Relaxed structures: Ni3C

In Ni3C, every Ni atom was replaced by Cu, Pt or Au. Each began in the structure of Ni3C, and the atoms and the lattice relaxed within its symmetry.

Ni3C (R-3c), relaxed in MS-B86bl (VASP):
{"group": "R-3c", "cell": {"a": 4.561, "c": 12.818}, "sites": [["C", "6b", 0, 0, 0], ["Ni", "18e", 0, 0.3238, 0.25]]}

Cu3C (R-3c), relaxed in MS-B86bl (VASP):
{"group": "R-3c", "cell": {"a": 4.617, "c": 14.52}, "sites": [["C", "6b", 0, 0, 0], ["Cu", "18e", 0, 0.3387, 0.25]]}

Cu3C (R-3c), relaxed in r2SCAN+rVV10 (our DFT code):
{"group": "R-3c", "cell": {"a": 4.578, "c": 14.505}, "sites": [["C", "6b", 0, 0, 0], ["Cu", "18e", 0, 0.3374, 0.25]]}

Pt3C (R-3c), relaxed in PBEsol (our DFT code):
{"group": "R-3c", "cell": {"a": 5.144, "c": 13.845}, "sites": [["C", "6b", 0, 0, 0], ["Pt", "18e", 0, 0.3222, 0.25]]}

Pt3C (R-3c), relaxed in MS-B86bl (VASP):
{"group": "R-3c", "cell": {"a": 5.17, "c": 13.707}, "sites": [["C", "6b", 0, 0, 0], ["Pt", "18e", 0, 0.3193, 0.75]]}

Pt3C (R-3c), relaxed in r2SCAN+rVV10 (our DFT code):
{"group": "R-3c", "cell": {"a": 5.172, "c": 13.805}, "sites": [["C", "6b", 0, 0, 0], ["Pt", "18e", 0, 0.3214, 0.25]]}

Pt3C (R-3c), relaxed in HSE06 (our DFT code):
{"group": "R-3c", "cell": {"a": 5.159, "c": 13.889}, "sites": [["C", "6b", 0, 0, 0], ["Pt", "18e", 0, 0.3272, 0.75]]}

Au3C (started in R-3m), unstable to distortion according to a learned potential, relaxed in PBEsol (our DFT code):
{"group": "Pm-3m", "cell": {"a": 4.22}, "sites": [["Au", "3d", 0, 0, 0.5], ["C", "1a", 0, 0, 0]]}

Au3C (R-3m), unstable to distortion according to a learned potential, relaxed in r2SCAN+rVV10 (our DFT code):
{"group": "R-3m", "cell": {"a": 5.995, "c": 7.34}, "sites": [["Au", "9d", 0, 0.5, 0.5], ["C", "3a", 0, 0, 0]]}

Au3C (started in R-3m), unstable to distortion according to a learned potential, relaxed in HSE06 (our DFT code):
{"group": "Pm-3m", "cell": {"a": 4.252}, "sites": [["Au", "3d", 0, 0, 0.5], ["C", "1a", 0, 0, 0]]}

Cu3C (R-3c), held on the lattice of Ni3C, relaxed in r2SCAN (our DFT code):
{"group": "R-3c", "cell": {"a": 4.551, "c": 12.822}, "sites": [["C", "6b", 0, 0, 0], ["Cu", "18e", 0, 0.3183, 0.75]]}

Cu3C (R-3c), held on the lattice of Ni3C, relaxed in PBEsol (our DFT code):
{"group": "R-3c", "cell": {"a": 4.53, "c": 12.801}, "sites": [["C", "6b", 0, 0, 0], ["Cu", "18e", 0, 0.3183, 0.25]]}

Cu3C (R-3c), held on the lattice of Ni3C, relaxed in MS-B86bl (VASP):
{"group": "R-3c", "cell": {"a": 4.561, "c": 12.817}, "sites": [["C", "6b", 0, 0, 0], ["Cu", "18e", 0, 0.3155, 0.25]]}

Cu3C (R-3c), held on the lattice of Ni3C, relaxed in r2SCAN+rVV10 (our DFT code):
{"group": "R-3c", "cell": {"a": 4.537, "c": 12.777}, "sites": [["C", "6b", 0, 0, 0], ["Cu", "18e", 0, 0.3172, 0.25]]}

Cu3C (R-3c), held on the lattice of Ni3C, relaxed in HSE06 (our DFT code):
{"group": "R-3c", "cell": {"a": 4.563, "c": 12.684}, "sites": [["C", "6b", 0, 0, 0], ["Cu", "18e", 0, 0.3214, 0.75]]}
